Magnetic moments of Gd2NiRuO6 (P21/c)

The starting structure is Materials Project mp-1212785.

Method
VASP relaxed the atoms and the lattice in PBE+U, with PBE PAW potentials (O, Ni_pv, Ru_pv, Gd), a 520 eV cutoff, Gaussian smearing of 0.05 eV, U = 6.2 eV on Ni d, U = 6 eV on Gd f and 5×4×3 k-points along the computed cell's own vectors. The spins are collinear and spin–orbit coupling is left out, so no moment has an orbital part. An atom's moment is the part within a sphere round it, so the atoms' moments needn't add up to the cell's. In a test, such moments on V to Ni lay typically 0.2 to 0.4 μB from measured ordered moments. In a test, a search of spin orders like the one below ended with antiparallel spins for three in four known antiferromagnets, and with parallel ones for seven in eight ferromagnets.

Computing times, on virtual CPUs of a shared Intel Xeon server
Method | k-points | Work | Runs | Total CPU time
PBE+U (VASP) | 5×4×3 | 1 cell of 20 atoms, relaxed | 12 | 46 h
A total includes any relaxation, mostly from another method's geometry, and further runs for band edges, spin states, other properties or references, whose cells and meshes can differ.

The PBE+U formation energy is against the pure elements, each relaxed by the same method but with no U on Ni. It includes the fitted corrections of Wang et al. (2021) that the Materials Project uses: −0.687 eV for each O and −2.541 eV for each Ni. In a test on known compounds, such values lay typically 0.05 eV per atom from measured enthalpies, and over 0.18 in one case of ten. It doesn't show whether the crystal is stable against other compounds.

Structure
The crystal is monoclinic (P21/c). Its 20-atom cell in POSCAR format:
Gd2NiRuO6
1.0
5.3591 0 -0.0268
0 5.786 0
-5.3485 0 7.6885
O Ni Ru Gd
12 2 2 4
Direct
0.1306 0.5373 0.7449
0.8694 0.4627 0.2551
0.8694 0.0373 0.7551
0.1306 0.9627 0.2449
0.2416 0.1996 0.5586
0.7584 0.8004 0.4414
0.7584 0.6996 0.9414
0.2416 0.3004 0.0586
0.3636 0.6915 0.5546
0.6364 0.3085 0.4454
0.6364 0.1915 0.9454
0.3636 0.8085 0.0546
0.5 0.5 0
0.5 0 0.5
0 0.5 0.5
0 0 0
0.2753 0.924 0.7506
0.7247 0.076 0.2494
0.7247 0.424 0.7494
0.2753 0.576 0.2506

Spin moments in μB, in the same order of atoms:
PBE+U: −0.06 −0.06 −0.07 −0.07 −0.03 −0.03 −0.03 −0.03 −0.03 −0.03 −0.04 −0.04 1.74 1.75 −1.34 −1.34 6.83 6.83 −6.85 −6.85

Results
Net spin moment of the 20-atom cell: PBE+U gives 0.00 μB
Formation energy: PBE+U gives −2.621 eV/atom
Volume: PBE+U gives 11.88 Å³ per atom

In PBE+U the state given has antiparallel spins that cancel, and no gap or one of under 0.1 eV. Its spins started with sizes of 3 μB on Ni, 2 μB on Ru and 7 μB on Gd. The crystal was first relaxed from a start with parallel spins, and two other patterns of signs were then tried at that geometry. The lower lay 14 meV per atom of Gd, Ni or Ru below the first state, so it was relaxed in its turn and is the one given. The first had parallel spins, with a net moment of 36.00 μB for this cell. An order that wasn't tried may lie lower. The relaxation kept the symmetry of the atoms and their starting spins. Any distortions of under 0.02 Å were then averaged out.